Relaxed structures: In3GaSe3S

One point defect at a time was put into In3GaSe3S: S vacancy; Ga-on-S antisite. The perfect cell has 32 atoms. Its lattice was held, and the atoms relaxed.

In3GaSe3S (P3m1), relaxed in PBE+D3(BJ) (GPAW):
{"group": "P3m1", "cell": {"a": 3.915, "c": 16.402}, "sites": [["Ga", "1c", "2/3", "1/3", 0.6612], ["In", "1a", 0, 0, 0.1686], ["In", "1a", 0, 0, 0.3376], ["In", "1c", "2/3", "1/3", 0.8207], ["S", "1a", 0, 0, 0.6036], ["Se", "1a", 0, 0, 0.9024], ["Se", "1c", "2/3", "1/3", 0.0865], ["Se", "1c", "2/3", "1/3", 0.4194]]}

A neutral S vacancy in In3GaSe3S (P3m1), 32-atom cell, relaxed in PBE+D3(BJ) (GPAW):
31
Lattice="3.9146 -6.7803 0 -7.8292 0 0 0 0 -16.4016" pbc="T T T"
Se 3.852 -6.777 -14.854
Se -1.992 -3.339 -14.854
Se 1.897 -3.357 -14.823
Se -0.352 -6.578 -14.598
In 1.843 -5.673 -13.59
In -3.953 -2.152 -13.59
In -0.057 -2.229 -13.472
In -2.419 -5.385 -13.161
Ga 2.655 -5.498 -11.122
Ga -3.699 -2.942 -11.122
Ga 0.046 -2.288 -10.847
Ga -1.709 -5.795 -10.491
S -5.73 -3.473 -9.936
S -1.865 -3.324 -9.758
S -0.013 -0.115 -9.758
Se -1.951 -5.655 -6.898
Se 1.929 -5.648 -6.91
Se 0.01 -2.267 -6.885
Se -3.932 -2.239 -6.91
In 3.894 -6.772 -5.572
In -1.976 -3.378 -5.572
In -5.863 -3.397 -5.544
In -3.916 0 -5.528
In -0.022 -6.769 -2.761
In 3.888 -6.765 -2.796
In -1.985 -3.377 -2.796
In 1.947 -3.385 -2.771
Se -0.025 -2.247 -1.454
Se -1.989 -5.634 -1.442
Se 1.939 -5.645 -1.421
Se -3.929 -2.249 -1.421

A neutral Ga-on-S antisite in In3GaSe3S (P3m1), 32-atom cell, spin-polarized, relaxed in PBE+D3(BJ) (GPAW):
{"group": "P3m1", "cell": {"a": 7.829, "c": 16.402}, "sites": [["Ga", "1a", 0, 0, 0.6606], ["Ga", "1c", "2/3", "1/3", 0.604], ["Ga", "3d", 0.0144, 0.5072, 0.6557], ["In", "1a", 0, 0, 0.8207], ["In", "1c", "2/3", "1/3", 0.1675], ["In", "1c", "2/3", "1/3", 0.3361], ["In", "3d", 0.0058, 0.5029, 0.8173], ["In", "3d", 0.167, 0.3341, 0.3418], ["In", "3d", 0.1673, 0.3346, 0.172], ["S", "3d", 0.1664, 0.3328, 0.5996], ["Se", "1a", 0, 0, 0.0907], ["Se", "1a", 0, 0, 0.4226], ["Se", "1c", "2/3", "1/3", 0.8964], ["Se", "3d", 0.0027, 0.5014, 0.0884], ["Se", "3d", 0.1663, 0.3326, 0.9025], ["Se", "3d", 0.503, 0.006, 0.4231]]}
